Triclinic Bi2Te2SeS from first principles

Bi2Te2SeS was modelled from SbTeSe (C2/m) by replacing 50% of the Se by S in an ordered pattern, then replacing Sb by Bi.

How was it computed?
PBEsol: plane-wave DFT, gave the structure
r2SCAN: meta-GGA DFT, relaxed for itself

Computing times, on virtual CPUs of a shared AMD EPYC server
Method | k-points | One run
PBEsol | 6×5×5 | 88 s on 2 CPUs
r2SCAN | 6×5×5 | 79 s on 2 CPUs
One run is the wall time to compute the 12-atom cell from scratch, at fixed geometry with those k-points, plus any analysis of its bands, orbitals and charges, which differs between methods.

The cell's proportions changed by 70% as it relaxed. Spin-orbit coupling is left out of the properties listed below, though the crystal holds Bi and Te. The formation energy's elemental references include the S8 molecule.

Where are the atoms?
The crystal is triclinic (P-1). Its primitive cell in extended XYZ format, in Å:
12
Lattice="6.0922 2.9325 -0.8078 2.6125 -1.9213 7.1866 2.5007 -3.5866 -7.5977" pbc="T T T"
Se 8.463 -0.456 -5.332
Se 2.742 -2.119 4.113
S 5.556 -1.062 2.562
S 5.649 -1.514 -3.781
Bi 2.433 -0.009 2.102
Bi 7.946 -1.31 1.531
Bi 3.259 -1.266 -2.75
Bi 8.772 -2.566 -3.321
Te 4.431 0.841 -0.682
Te 3.923 -3.375 -0.52
Te 7.282 0.8 -0.699
Te 6.775 -3.416 -0.537

What does the calculation predict?
Property | PBEsol | r2SCAN
Band gap (eV) | 0.00 | 0.27
Formation energy (eV/atom) | −0.229 | −0.279
Volume per atom (Å³) | 30.05 | 32.10
Bulk modulus (GPa) | n/a | 25
Shear modulus (GPa) | n/a | 10

It has no band gap in PBEsol. The machine-learned potential PET-MAD-S 1.6 has no result, as it relaxes the parent to another structure.

What is known of its stability?
At 0 K, PBEsol finds no imaginary vibration at the zone centre.